Relaxed structures: Ti2Co4AgAl

Films of Ti2Co4AgAl with (100) faces were cut to different thicknesses. Each has the bulk's composition, and bare surfaces. Indices refer to the conventional cell of the ordered crystal (Cmmm). On the tetragonal axes of the simpler crystal in which Al and Ag aren't told apart, (100) is of the type {100}. The in-plane lattice was held at the bulk's, and all atoms relaxed.

The (100) surface of Ti2Co4AgAl (Cmmm), 6.0 Å film, relaxed in PBEsol (Quantum ESPRESSO):
16
Lattice="2.8954 0 0 0 11.2595 0 0 0 18.7988" pbc="T T F"
Co 1.448 1.246 6.826
Co 1.448 10.013 6.826
Ag 0 5.63 7.647
Ti 0 2.746 7.851
Ti 0 8.513 7.851
Al 0 0 8.293
Co 1.448 4.092 9.296
Co 1.448 7.167 9.296
Co 1.448 1.538 9.503
Co 1.448 9.722 9.503
Al 0 5.63 10.506
Ti 0 2.884 10.948
Ti 0 8.376 10.948
Ag 0 0 11.152
Co 1.448 4.383 11.972
Co 1.448 6.876 11.972

The (100) surface of Ti2Co4AgAl (Cmmm), 9.1 Å film, relaxed in PBEsol (Quantum ESPRESSO):
24
Lattice="2.8954 0 0 0 11.2595 0 0 0 21.8231" pbc="T T F"
Co 1.448 1.303 6.833
Co 1.448 9.957 6.833
Ag 0 5.63 7.622
Ti 0 2.827 7.873
Ti 0 8.432 7.873
Al 0 0 8.235
Co 1.448 1.632 9.424
Co 1.448 4.296 9.408
Co 1.448 6.964 9.408
Co 1.448 9.628 9.424
Ag 0 0 10.912
Ti 0 2.921 10.912
Al 0 5.63 10.912
Ti 0 8.338 10.912
Co 1.448 1.632 12.399
Co 1.448 4.296 12.415
Co 1.448 6.964 12.415
Co 1.448 9.628 12.399
Al 0 0 13.588
Ti 0 2.827 13.95
Ti 0 8.432 13.95
Ag 0 5.63 14.201
Co 1.448 1.303 14.99
Co 1.448 9.957 14.99

The (100) surface of Ti2Co4AgAl (Cmmm), 12.1 Å film, relaxed in PBEsol (Quantum ESPRESSO):
32
Lattice="2.8954 0 0 0 11.2595 0 0 0 24.8475" pbc="T T F"
Co 1.448 1.322 6.755
Co 1.448 9.937 6.755
Ag 0 5.63 7.716
Ti 0 2.822 7.85
Ti 0 8.438 7.85
Al 0 0 8.146
Co 1.448 1.588 9.358
Co 1.448 4.226 9.443
Co 1.448 7.033 9.443
Co 1.448 9.672 9.358
Ag 0 0 10.901
Ti 0 2.814 10.911
Al 0 5.63 10.894
Ti 0 8.446 10.911
Co 1.448 4.183 12.306
Co 1.448 7.077 12.306
Co 1.448 1.447 12.541
Co 1.448 9.812 12.541
Ti 0 2.816 13.936
Ag 0 5.63 13.947
Ti 0 8.444 13.936
Al 0 0 13.954
Co 1.448 1.403 15.405
Co 1.448 9.856 15.405
Co 1.448 4.042 15.49
Co 1.448 7.217 15.49
Al 0 5.63 16.702
Ti 0 2.808 16.998
Ti 0 8.451 16.998
Ag 0 0 17.132
Co 1.448 4.307 18.093
Co 1.448 6.952 18.093

The (100) surface of Ti2Co4AgAl (Cmmm), 15.1 Å film, relaxed in PBEsol (Quantum ESPRESSO):
40
Lattice="2.8954 0 0 0 11.2595 0 0 0 27.8718" pbc="T T F"
Co 1.448 1.309 6.782
Co 1.448 9.95 6.782
Ag 0 5.63 7.674
Ti 0 2.812 7.851
Ti 0 8.448 7.851
Al 0 0 8.182
Co 1.448 1.57 9.388
Co 1.448 4.21 9.394
Co 1.448 7.049 9.394
Co 1.448 9.69 9.388
Al 0 5.63 10.806
Ti 0 2.826 10.908
Ti 0 8.433 10.908
Ag 0 0 10.962
Co 1.448 4.24 12.255
Co 1.448 7.02 12.255
Co 1.448 1.518 12.553
Co 1.448 9.742 12.553
Al 0 0 13.936
Ti 0 2.91 13.936
Ag 0 5.63 13.936
Ti 0 8.349 13.936
Co 1.448 1.518 15.319
Co 1.448 9.742 15.319
Co 1.448 4.24 15.616
Co 1.448 7.02 15.616
Ag 0 0 16.909
Ti 0 2.826 16.964
Ti 0 8.433 16.964
Al 0 5.63 17.066
Co 1.448 1.57 18.484
Co 1.448 4.21 18.478
Co 1.448 7.049 18.478
Co 1.448 9.69 18.484
Al 0 0 19.69
Ti 0 2.812 20.021
Ti 0 8.448 20.021
Ag 0 5.63 20.198
Co 1.448 1.309 21.09
Co 1.448 9.95 21.09
